Orthorhombic Mo8IrRuPt4Ni2 from first principles

Mo8IrRuPt4Ni2 was derived from Mo4RhPt2Ni (Amm2; itself made from MoPt by substitution) by replacing Rh by Ru, then replacing 50% of the Ru by Ir in an ordered pattern.

VASP relaxed the cell in r2SCAN, with PBE PAW potentials (Ni, Mo_sv, Ru_pv, Ir, Pt), a 450 eV cutoff, Gaussian smearing of 0.1 eV. A copy was also relaxed with the machine-learned potential PET-OMat-S and optPBE-vdW (VASP).

Computing times, on virtual CPUs of a shared Intel Xeon server
Method | k-points | One run
r2SCAN (VASP) | 7×7×7 | not given
r2SCAN (GPAW) | 7×7×7 | 21 min on 8 CPUs
optPBE-vdW (VASP) | 7×7×7 | not given
PET-OMat-S | n/a | under 1 s on 1 CPU
One run is the wall time to compute the 16-atom cell from scratch, at fixed geometry with those k-points, plus any analysis of its bands, orbitals and charges, which differs between methods.

The properties listed below are for a state with no moment on Ni. optPBE-vdW is a nonlocal van der Waals functional whose exchange was fitted to molecular dimers. The density of states is a broadened average over interpolated bands, and can be 20% or more from the value at the Fermi level itself.

The crystal is orthorhombic (Imm2). Its primitive cell in extended XYZ format, in Å:
16
Lattice="0 -5.4768 0 4.4587 -2.7384 4.7887 -4.4587 2.7384 4.7887" pbc="T T T"
Ni -2.225 -2.738 6.387
Ni 2.225 -2.738 6.387
Mo 0 0 3.134
Mo 0 -2.738 7.913
Mo 2.268 -5.477 6.398
Mo -2.268 0 6.398
Mo 0 -4.121 5.579
Mo 0 -1.376 0.792
Mo 0 -1.356 5.579
Mo 0 -4.101 0.792
Ir 0 0 8.01
Ru 0 -2.738 3.23
Pt 2.223 -1.369 4.006
Pt -2.223 -1.369 4.006
Pt 2.223 -4.108 4.006
Pt -2.223 -4.108 4.006

Formation energy (eV/atom): r2SCAN gives −0.073, PET-OMat-S gives −0.095, optPBE-vdW gives −0.095
Volume per atom (Å³): r2SCAN gives 14.62, PET-OMat-S gives 14.79, optPBE-vdW gives 14.99
Bulk modulus (GPa): PET-OMat-S gives 255
Density of states within 0.4 eV of E_F (states/eV per atom): r2SCAN gives 0.88, optPBE-vdW gives 0.98

It has no band gap in r2SCAN.

At 0 K, PET-OMat-S finds no imaginary vibration in a supercell of 32 atoms.